Crystal record: WV3P4 (Pm)

This crystal was derived from CrMn3P4 (Pm) by replacing Mn by V, then replacing Cr by W.

Our DFT code relaxed the cell in r2SCAN, with our DFT code's soft PAW datasets, plane waves to 500 eV, Gaussian smearing of 0.1 eV. A copy was also relaxed with the hybrid HSE06 (our DFT code), PBEsol (our DFT code) and the machine-learned potential PET-OMat-S.

Computing times, on virtual CPUs of a shared Intel Xeon server
Method | k-points | One run
r2SCAN (our DFT code) | 7×13×7 | 2.5 min on 2 CPUs
r2SCAN (VASP) | 7×13×7 | not given
PBEsol (our DFT code) | 7×13×7 | 4.6 min on 1 CPU
r2SCAN (our DFT code, second run) | 7×13×7 | 2.8 min on 1 CPU
HISS (our DFT code) | 6×11×6 | 3.5 min on 6 CPUs
HSE06 (our DFT code) | 6×11×6 | 2.9 min on 6 CPUs
HSE06 (VASP) | 6×10×6 | not given
PET-OMat-S | n/a | under 1 s on 1 CPU
PBEsol+DMFT (w2dynamics) | 12×6×6 | not given
One run is the wall time to compute the 8-atom cell from scratch, at fixed geometry with those k-points, plus any analysis of its bands, orbitals and charges, which differs between methods. HSE06 (VASP) takes its exact exchange from every second k-point along each axis. DMFT's k-points and times are for primitive cells, which can have fewer atoms, and one run covers its bands and all the iterations of its loop.

The formation energy's elemental references include orthorhombic P. HSE06 tends to make a metal's bands too wide and its moments too large, so a GGA is often nearer to measurement. The density of states is a broadened average over interpolated bands, and can be 20% or more from the value at the Fermi level itself.

Property | r2SCAN | HSE06 | PBEsol | PET-OMat-S
Formation energy (eV/atom) | −0.778 | −0.826 | −0.824 | −0.725
Volume per atom (Å³) | 13.65 | 13.30 | 13.28 | 13.74
Bulk modulus (GPa) | n/a | n/a | n/a | 180
Density of states at E_F (states/eV per atom) | 0.46 | 0.37 | 0.50 | n/a

It has no band gap in r2SCAN, and the states at the Fermi level are mainly V d. It has none in HISS or HSE06 either. Dynamical mean-field theory (PBEsol+DMFT in w2dynamics; U = 4.9 eV and J = 0.64 eV on V d; a static U of 2 eV on P p) describes the paramagnet at 600 K. Such results depend on U and J, and some true Mott insulators stay metals. The paramagnet is a Fermi liquid. It has a mass enhancement of 1.3 and no large unscreened d moment.

At 0 K, PET-OMat-S finds no imaginary vibration in a supercell of 16 atoms.

The crystal is monoclinic, Pm (No. 6), with a = 5.544 Å, b = 3.210 Å, c = 6.138 Å, β = 90.1°. Its sites are P 1a (0.809, 0, 0.624), 1a (0.316, 0, 0.270), 1b (0.687, 1/2, 0.131), 1b (0.202, 1/2, 0.760); W 1a (0.997, 0, 0.006); V 1a (0.499, 0, 0.886), 1b (0.510, 1/2, 0.506), 1b (0.009, 1/2, 0.385).